Relaxed structures: CuIn2

Films of CuIn2 with (010) faces were cut to different thicknesses. Each has the bulk's composition, and bare surfaces. Indices refer to the conventional cell of the ordered crystal (C2/m). On the hexagonal axes of the simpler crystal in which Cu and In aren't told apart, (010) is of the type {11-20}. The in-plane lattice was held at the bulk's, and all atoms relaxed.

CuIn2 (C2/m), relaxed in PBEsol (Quantum ESPRESSO):
{"group": "C2/m", "cell": {"a": 5.744, "b": 3.256, "c": 6.362, "beta": 90.08}, "sites": [["Cu", "2a", 0, 0, 0], ["In", "4i", 0.1684, 0.5, 0.7006]]}

The (010) surface of CuIn2 (C2/m), 3.5 Å film, relaxed in PBEsol (Quantum ESPRESSO):
6
Lattice="6.3536 0.0812 0 -0.0732 5.6899 0 0 0 14.7252" pbc="T T F"
In 4.339 1.286 6.533
In 1.942 4.485 6.533
Cu -0.037 2.845 7.149
Cu 0 0 7.577
In 1.978 1.64 8.192
In 4.302 4.131 8.192

The (010) surface of CuIn2 (C2/m), 5.2 Å film, relaxed in PBEsol (Quantum ESPRESSO):
9
Lattice="6.3536 0.0812 0 -0.0732 5.6899 0 0 0 16.4504" pbc="T T F"
In 4.465 1.08 6.49
In 1.816 4.692 6.49
Cu -0.037 2.845 7.011
Cu 0 0 8.225
In 2.031 1.748 8.225
In 4.249 4.023 8.225
Cu -0.037 2.845 9.439
In 4.465 1.08 9.96
In 1.816 4.692 9.96

The (010) surface of CuIn2 (C2/m), 6.9 Å film, relaxed in PBEsol (Quantum ESPRESSO):
12
Lattice="6.3536 0.0812 0 -0.0732 5.6899 0 0 0 18.1756" pbc="T T F"
In 4.59 1.03 6.561
In 1.69 4.741 6.561
Cu -0.037 2.845 7.105
In 2.023 1.73 8.178
In 4.257 4.041 8.178
Cu 0 0 8.563
Cu -0.037 2.845 9.612
In 4.294 1.196 9.997
In 1.986 4.575 9.997
Cu 0 0 11.071
In 1.727 1.896 11.615
In 4.553 3.875 11.615

The (010) surface of CuIn2 (C2/m), 8.6 Å film, relaxed in PBEsol (Quantum ESPRESSO):
15
Lattice="6.3536 0.0812 0 -0.0732 5.6899 0 0 0 19.9008" pbc="T T F"
In 4.508 1.118 6.568
In 1.772 4.653 6.568
Cu -0.037 2.845 7.423
Cu 0 0 8.292
In 2.046 1.727 8.352
In 4.234 4.044 8.352
In 4.515 1.098 9.95
Cu -0.037 2.845 9.95
In 1.766 4.673 9.95
In 2.046 1.727 11.549
In 4.234 4.044 11.549
Cu 0 0 11.609
Cu -0.037 2.845 12.478
In 4.508 1.118 13.333
In 1.772 4.653 13.333
